Relaxed structures: AuAgIn

One point defect at a time was put into AuAgIn: Au vacancy (site 2 of 4); Au vacancy (site 4 of 4). The perfect cell has 48 atoms. Its lattice was held, and the atoms relaxed.

A neutral Au vacancy (site 2 of 4) in AuAgIn (P3m1), 48-atom cell, relaxed in r2SCAN:
{"group": "P3m1", "cell": {"a": 6.377, "c": 26.781}, "sites": [["Ag", "1a", 0, 0, 0.4991], ["Ag", "1a", 0, 0, 0.671], ["Ag", "1b", "1/3", "2/3", 0.0793], ["Ag", "1c", "2/3", "1/3", 0.9161], ["Ag", "3d", 0.0196, 0.5098, 0.6743], ["Ag", "3d", 0.1655, 0.3311, 0.9195], ["Ag", "3d", 0.3359, 0.168, 0.0805], ["Ag", "3d", 0.5016, 0.0032, 0.4997], ["Au", "1a", 0, 0, 0.0009], ["Au", "1a", 0, 0, 0.3304], ["Au", "1c", "2/3", "1/3", 0.2486], ["Au", "3d", 0.0015, 0.5007, 0.3304], ["Au", "3d", 0.166, 0.332, 0.2483], ["Au", "3d", 0.3315, 0.1657, 0.7518], ["Au", "3d", 0.5029, 0.0057, 0.999], ["In", "1a", 0, 0, 0.1656], ["In", "1a", 0, 0, 0.8343], ["In", "1b", "1/3", "2/3", 0.4128], ["In", "1c", "2/3", "1/3", 0.5898], ["In", "3d", 0.0006, 0.5003, 0.1661], ["In", "3d", 0.0073, 0.5036, 0.8315], ["In", "3d", 0.1671, 0.3343, 0.5869], ["In", "3d", 0.3335, 0.1668, 0.412]]}

A neutral Au vacancy (site 2 of 4) in AuAgIn (P3m1), 48-atom cell, relaxed in PBEsol:
{"group": "P3m1", "cell": {"a": 6.27, "c": 26.686}, "sites": [["Ag", "1a", 0, 0, 0.0794], ["Ag", "1b", "1/3", "2/3", 0.9162], ["Ag", "1c", "2/3", "1/3", 0.4999], ["Ag", "1c", "2/3", "1/3", 0.6704], ["Ag", "3d", 0.0013, 0.5006, 0.0802], ["Ag", "3d", 0.1582, 0.3164, 0.6737], ["Ag", "3d", 0.1681, 0.3362, 0.5004], ["Ag", "3d", 0.3339, 0.1669, 0.919], ["Au", "1b", "1/3", "2/3", 0.2487], ["Au", "1c", "2/3", "1/3", 0.3307], ["Au", "1c", "2/3", "1/3", 0], ["Au", "3d", 0.1662, 0.3324, 0.3308], ["Au", "3d", 0.169, 0.3379, 0.9988], ["Au", "3d", 0.3338, 0.1669, 0.2484], ["Au", "3d", 0.5015, 0.0031, 0.7515], ["In", "1a", 0, 0, 0.4139], ["In", "1b", "1/3", "2/3", 0.5897], ["In", "1c", "2/3", "1/3", 0.1651], ["In", "1c", "2/3", "1/3", 0.8347], ["In", "3d", 0, 0.5, 0.4133], ["In", "3d", 0.1632, 0.3264, 0.8315], ["In", "3d", 0.1665, 0.3331, 0.1653], ["In", "3d", 0.3323, 0.1661, 0.5871]]}

A neutral Au vacancy (site 4 of 4) in AuAgIn (P3m1), 48-atom cell, relaxed in r2SCAN:
{"group": "P3m1", "cell": {"a": 6.377, "c": 26.781}, "sites": [["Ag", "1a", 0, 0, 0.922], ["Ag", "1b", "1/3", "2/3", 0.498], ["Ag", "1b", "1/3", "2/3", 0.6705], ["Ag", "1c", "2/3", "1/3", 0.0851], ["Ag", "3d", 0.1694, 0.3388, 0.0821], ["Ag", "3d", 0.3312, 0.1656, 0.6704], ["Ag", "3d", 0.3427, 0.1714, 0.4962], ["Ag", "3d", 0.5019, 0.0038, 0.921], ["Au", "1b", "1/3", "2/3", 0.0003], ["Au", "1b", "1/3", "2/3", 0.3303], ["Au", "1c", "2/3", "1/3", 0.7521], ["Au", "3d", 0.1673, 0.3346, 0.7523], ["Au", "3d", 0.3044, 0.1522, 0.3259], ["Au", "3d", 0.337, 0.1685, 0.0027], ["Au", "3d", 0.5009, 0.0018, 0.2493], ["In", "1a", 0, 0, 0.5834], ["In", "1b", "1/3", "2/3", 0.1683], ["In", "1b", "1/3", "2/3", 0.8358], ["In", "1c", "2/3", "1/3", 0.403], ["In", "3d", 0.1666, 0.3332, 0.411], ["In", "3d", 0.326, 0.163, 0.1697], ["In", "3d", 0.3329, 0.1665, 0.8352], ["In", "3d", 0.5002, 0.0004, 0.585]]}

A neutral Au vacancy (site 4 of 4) in AuAgIn (P3m1), 48-atom cell, relaxed in PBEsol:
{"group": "P3m1", "cell": {"a": 6.27, "c": 26.686}, "sites": [["Ag", "1a", 0, 0, 0.9214], ["Ag", "1b", "1/3", "2/3", 0.4983], ["Ag", "1b", "1/3", "2/3", 0.6699], ["Ag", "1c", "2/3", "1/3", 0.0845], ["Ag", "3d", 0.1681, 0.3361, 0.082], ["Ag", "3d", 0.3321, 0.166, 0.6698], ["Ag", "3d", 0.3401, 0.17, 0.497], ["Ag", "3d", 0.5011, 0.0023, 0.9207], ["Au", "1b", "1/3", "2/3", 0.0007], ["Au", "1b", "1/3", "2/3", 0.3305], ["Au", "1c", "2/3", "1/3", 0.7516], ["Au", "3d", 0.0002, 0.5001, 0.2492], ["Au", "3d", 0.167, 0.3339, 0.7518], ["Au", "3d", 0.3086, 0.1543, 0.3264], ["Au", "3d", 0.3365, 0.1682, 0.0022], ["In", "1a", 0, 0, 0.5839], ["In", "1b", "1/3", "2/3", 0.1671], ["In", "1b", "1/3", "2/3", 0.8358], ["In", "1c", "2/3", "1/3", 0.4056], ["In", "3d", 0.1664, 0.3328, 0.4118], ["In", "3d", 0.3264, 0.1632, 0.1691], ["In", "3d", 0.3332, 0.1666, 0.8355], ["In", "3d", 0.5001, 0.0002, 0.585]]}
